Relaxed structures: Ta3VO10

One point defect at a time was put into Ta3VO10: Ta vacancy (4-fold site); Ta vacancy (6-fold site). The perfect cell has 28 atoms. Its lattice was held, and the atoms relaxed.

A neutral Ta vacancy (4-fold site) in Ta3VO10 (P-4), 28-atom cell, spin-polarized, relaxed in PBEsol (VASP):
27
Lattice="0 0 7.9195 6.9424 0 3.9598 0 6.9424 3.9598" pbc="T T T"
Ta 3.453 0.061 2.948
O 3.446 0.223 4.841
O 1.941 3.498 4.89
O 4.991 3.499 4.882
O 6.933 1.449 5.058
Ta 3.487 3.488 5.936
O 1.448 6.934 6.814
O 3.497 1.942 6.982
O 0.222 3.447 7.032
O 6.606 3.451 7.049
O 3.498 4.992 6.99
Ta 0.06 3.454 8.925
Ta 6.937 3.452 8.869
O 6.924 1.449 8.972
O 0.043 5.468 9.018
O 6.875 5.465 8.974
O 1.932 3.468 9.345
O 5.151 3.499 9.829
V 6.913 6.914 9.896
O 3.498 5.152 9.963
O 3.466 1.933 10.447
O 5.467 0.044 10.774
O 1.448 6.925 10.82
O 5.464 6.876 10.818
Ta 3.451 6.938 10.923
O 3.45 6.607 12.743
V 6.94 6.941 13.856

A neutral Ta vacancy (6-fold site) in Ta3VO10 (P-4), 28-atom cell, spin-polarized, relaxed in PBEsol (VASP):
27
Lattice="0 0 7.9195 6.9424 0 3.9598 0 6.9424 3.9598" pbc="T T T"
O 1.099 0 2.451
O 0 3.471 2.975
O 3.474 2.764 3.646
Ta 0 3.471 4.843
O 0.561 1.565 4.92
O 6.38 1.564 4.921
O 3.471 0 4.985
O 1.834 4.133 5.138
V 0.347 0 5.716
V 6.596 0 5.716
Ta 3.471 3.56 5.849
O 3.471 1.799 6.464
O 0 3.471 6.933
O 1.513 0 7.035
O 5.429 0 7.035
Ta 3.471 0 7.216
O 3.469 4.179 7.606
Ta 0 3.471 8.803
O 0.562 5.379 8.88
O 6.381 5.378 8.88
O 3.471 0 9.028
O 1.834 2.811 9.098
O 5.108 2.809 9.098
Ta 3.471 3.383 9.808
O 5.843 0 10.37
O 3.471 5.144 10.424
O 5.108 4.131 13.057
